Relaxed structures: Sc5Ga2Te

One point defect at a time was put into Sc5Ga2Te: Sc vacancy (12-fold site); Ga vacancy; Te vacancy. The perfect cell has 32 atoms. Its lattice was held, and the atoms relaxed.

Sc5Ga2Te (Fmmm), relaxed in r2SCAN:
{"group": "Fmmm", "cell": {"a": 10.533, "b": 10.533, "c": 12.364}, "sites": [["Ga", "8g", 0.1438, 0, 0], ["Ga", "8h", 0, 0.1448, 0.5], ["Sc", "8e", 0.25, 0.25, 0], ["Sc", "16m", 0, 0.1542, 0.1438], ["Sc", "16n", 0.1545, 0, 0.3568], ["Te", "8f", 0.25, 0.25, 0.25]]}

A neutral Sc vacancy (12-fold site) in Sc5Ga2Te (Fmmm), 32-atom cell, relaxed in r2SCAN:
31
Lattice="-3.7241 3.7241 6.182 3.7241 -3.7241 6.182 7.4482 7.4482 0" pbc="T T T"
Sc 3.698 3.738 0.073
Sc 2.605 1.088 1.73
Sc 4.993 6.247 1.729
Te 0.029 -0.016 3.094
Te 3.775 3.654 3.116
Sc 2.522 6.246 4.154
Sc 4.86 8.585 4.276
Sc 2.612 -1.112 4.44
Sc 4.882 1.158 4.423
Sc 1.229 2.525 4.456
Sc 6.253 4.861 4.473
Ga -1.104 2.62 6.106
Ga 1.109 4.833 6.092
Ga 4.682 6.44 6.111
Ga 2.716 8.406 6.111
Ga 4.774 -0.996 6.247
Sc 0.012 0.013 6.18
Ga 2.728 1.05 6.247
Ga 8.504 4.78 6.188
Sc 3.738 3.698 6.255
Ga 6.384 2.66 6.35
Sc 2.572 -1.152 7.946
Sc 1.088 2.605 7.912
Sc 6.247 4.993 7.911
Sc 2.578 6.302 7.994
Sc 4.86 8.584 8.002
Te -0.016 0.029 9.276
Te 3.654 3.775 9.298
Sc 2.525 1.229 10.638
Sc 4.861 6.253 10.655
Sc 0.013 0.012 12.362

A neutral Sc vacancy (12-fold site) in Sc5Ga2Te (Fmmm), 32-atom cell, relaxed in PBEsol:
31
Lattice="-3.6655 3.6655 6.1617 3.6655 -3.6655 6.1617 7.331 7.331 0" pbc="T T T"
Sc 0.011 0.009 0.007
Sc 3.642 3.682 0.057
Sc 2.562 1.086 1.743
Sc 4.945 6.125 1.75
Te 0.041 -0.019 3.092
Te 3.711 3.598 3.092
Sc 2.453 6.118 4.098
Sc 4.789 8.454 4.251
Sc 2.564 -1.102 4.404
Sc 4.814 1.148 4.384
Sc 1.263 2.444 4.429
Sc 6.161 4.786 4.436
Ga -1.045 2.62 6.063
Ga 1.06 4.726 6.063
Ga 4.581 6.348 6.07
Ga 2.683 8.246 6.07
Sc 0.009 0.011 6.168
Sc 3.682 3.642 6.219
Ga 8.351 4.685 6.188
Ga 4.662 -0.933 6.263
Ga 2.732 0.997 6.263
Ga 6.311 2.645 6.341
Sc 1.086 2.562 7.905
Sc 6.125 4.945 7.912
Sc 2.506 -1.159 7.985
Sc 2.525 6.19 7.98
Sc 4.79 8.455 7.97
Te -0.019 0.041 9.254
Te 3.598 3.711 9.253
Sc 2.444 1.263 10.591
Sc 4.786 6.161 10.598

A neutral Ga vacancy in Sc5Ga2Te (Fmmm), 32-atom cell, relaxed in r2SCAN:
{"group": "Cmm2", "cell": {"a": 10.533, "b": 12.364, "c": 10.533}, "sites": [["Ga", "2a", 0, 0, 0.6087], ["Ga", "2a", 0, 0, 0.8943], ["Ga", "2b", 0, 0.5, 0.4004], ["Ga", "4d", 0.129, 0.5, 0.7501], ["Ga", "4d", 0.1556, 0, 0.2461], ["Sc", "4d", 0.2406, 0.5, 0.0025], ["Sc", "4d", 0.2498, 0.5, 0.4999], ["Sc", "4e", 0, 0.1367, 0.3982], ["Sc", "4e", 0, 0.1409, 0.0962], ["Sc", "4e", 0, 0.3422, 0.8946], ["Sc", "4e", 0, 0.3447, 0.5939], ["Sc", "8f", 0.1474, 0.355, 0.2533], ["Sc", "8f", 0.1633, 0.1394, 0.7523], ["Te", "4c", 0.25, 0.25, 0.0017], ["Te", "4c", 0.25, 0.25, 0.4987]]}

A neutral Ga vacancy in Sc5Ga2Te (Fmmm), 32-atom cell, relaxed in PBEsol:
{"group": "Cmm2", "cell": {"a": 10.368, "b": 12.323, "c": 10.368}, "sites": [["Ga", "2a", 0, 0, 0.6134], ["Ga", "2a", 0, 0, 0.8907], ["Ga", "2b", 0, 0.5, 0.3979], ["Ga", "4d", 0.129, 0.5, 0.749], ["Ga", "4d", 0.1516, 0, 0.2458], ["Sc", "4d", 0.2365, 0.5, 0.0035], ["Sc", "4d", 0.2494, 0.5, 0.4993], ["Sc", "4e", 0, 0.1387, 0.4008], ["Sc", "4e", 0, 0.1425, 0.0939], ["Sc", "4e", 0, 0.3415, 0.8948], ["Sc", "4e", 0, 0.3445, 0.5933], ["Sc", "8f", 0.1489, 0.3541, 0.2532], ["Sc", "8f", 0.1651, 0.1416, 0.7529], ["Te", "4c", 0.25, 0.25, 0.0023], ["Te", "4c", 0.25, 0.25, 0.4988]]}

A neutral Te vacancy in Sc5Ga2Te (Fmmm), 32-atom cell, relaxed in r2SCAN:
{"group": "C222", "cell": {"a": 10.533, "b": 12.364, "c": 10.533}, "sites": [["Ga", "4k", 0.25, 0.25, 0.607], ["Ga", "4k", 0.25, 0.25, 0.8959], ["Ga", "8l", 0.0994, 0.2637, 0.2476], ["Sc", "4g", 0, 0.2987, 0], ["Sc", "4h", 0, 0.2541, 0.5], ["Sc", "8l", 0.0884, 0.1103, 0.7535], ["Sc", "8l", 0.1094, 0.4032, 0.7476], ["Sc", "8l", 0.2327, 0.1086, 0.0975], ["Sc", "8l", 0.2407, 0.1101, 0.4038], ["Te", "2a", 0, 0, 0], ["Te", "2c", 0, 0.5, 0.5], ["Te", "2d", 0, 0, 0.5]]}

A neutral Te vacancy in Sc5Ga2Te (Fmmm), 32-atom cell, relaxed in PBEsol:
{"group": "C222", "cell": {"a": 10.368, "b": 12.323, "c": 10.368}, "sites": [["Ga", "4k", 0.25, 0.25, 0.6113], ["Ga", "4k", 0.25, 0.25, 0.8911], ["Ga", "8l", 0.1046, 0.2586, 0.2481], ["Sc", "4g", 0, 0.285, 0], ["Sc", "4h", 0, 0.2512, 0.5], ["Sc", "8l", 0.0894, 0.1065, 0.7526], ["Sc", "8l", 0.1035, 0.4028, 0.7479], ["Sc", "8l", 0.2372, 0.1063, 0.0942], ["Sc", "8l", 0.2447, 0.1076, 0.4063], ["Te", "2a", 0, 0, 0], ["Te", "2c", 0, 0.5, 0.5], ["Te", "2d", 0, 0, 0.5]]}
